Computed properties of Ti3Ir3Ge2Si (P3)

Ti3Ir3Ge2Si was derived from Ti3Co3Ge2Si (P-6; itself made from TiCoGe by substitution) by replacing Co by Ir.

Method
We optimised the atoms and lattice with plane-wave PBEsol in GPAW, keeping the symmetry. For comparison we relaxed it with r2SCAN (our DFT code) and PBE (our DFT code).

Computing times, on virtual CPUs of a shared Intel Xeon (Granite Rapids) server
Method | k-points | One run
PBEsol (GPAW) | 6×6×8 | not given
PBE (our DFT code) | 6×6×8 | 69 s on 1 CPU
r2SCAN (our DFT code) | 6×6×8 | 2.3 min on 2 CPUs
One run is the wall time to compute the 9-atom cell from scratch, at fixed geometry with those k-points, plus any analysis of its bands, orbitals and charges, which differs between methods.

The density of states is a broadened average over interpolated bands, and can be 20% or more from the value at the Fermi level itself.

Structure
The crystal is trigonal, P3 (No. 143), with a = 6.331 Å, c = 3.850 Å. Its sites are Si 1a (0, 0, 0.978); Ti 3d (0.3251, 0.2365, 0.482); Ir 3d (0.0843, 0.4085, 0.026); Ge 1c (2/3, 1/3, 0.972), 1b (1/3, 2/3, 0.525).

Properties
Method | Formation energy (eV/atom) | Volume per atom (Å³) | Density of states at E_F (states/eV per atom)
PBEsol | −0.819 | 14.85 | 0.64
r2SCAN | −0.857 | 15.03 | 0.56
PBE | −0.779 | 15.31 | 0.66

It has no band gap in PBEsol, and the states at the Fermi level are mainly Ti d and Ir d.

Stability
The machine-learned potential MACE-MPA-0 relaxes the crystal into a higher symmetry, or very nearly so.